Orthorhombic Cu2WS2Se2 from first principles

The starting structure is that of Cu2WS4 (I-42m), with half of the S replaced by Se in one ordered arrangement.

Method
PBE+D3(BJ): plane-wave DFT (GPAW), gave the structure
PET-MAD-S 1.6+D3(BJ): machine-learned potential, relaxed for itself

Computing times, on virtual CPUs of a shared server
Method | k-points | One run
PBE+D3(BJ) (GPAW) | 5×5×5 | 2.8 min on 2 CPUs
PET-MAD-S 1.6+D3(BJ) | n/a | under 1 s on 1 CPU
One run is the wall time to compute the 7-atom cell from scratch, at fixed geometry with those k-points, plus any analysis of its bands, orbitals and charges, which differs between methods.

Spin-orbit coupling is left out of the properties listed below, though the crystal holds W. The formation energy's elemental references include the S8 molecule.

Properties
Property | PBE+D3(BJ) | PET-MAD-S 1.6+D3(BJ)
Band gap (eV) | 1.17 | n/a
Formation energy (eV/atom) | −0.347 | −0.470
Volume per atom (Å³) | 21.65 | 22.22
Bulk modulus (GPa) | n/a | 30
Harmonic-mean hole mass (m_e) | 0.70 | n/a

In PBE+D3(BJ) the gap is indirect; the valence edge is mainly Se p and Cu d; the conduction edge is mainly W d.

Stability
At 0 K, PET-MAD-S 1.6+D3(BJ) finds no imaginary vibration in a supercell of 56 atoms.

Structure
data_Cu2WS2Se2
_symmetry_space_group_name_H-M 'Fmm2'
_symmetry_Int_Tables_number 42
_cell_length_a 7.622
_cell_length_b 7.815
_cell_length_c 10.174
_cell_angle_alpha 90
_cell_angle_beta 90
_cell_angle_gamma 90
loop_
_atom_site_label
_atom_site_fract_x
_atom_site_fract_y
_atom_site_fract_z
S1 0 0.2666 0.369
Cu1 0.25 0.25 0.4949
Se1 0.2494 0 0.1374
W1 0 0 0.9977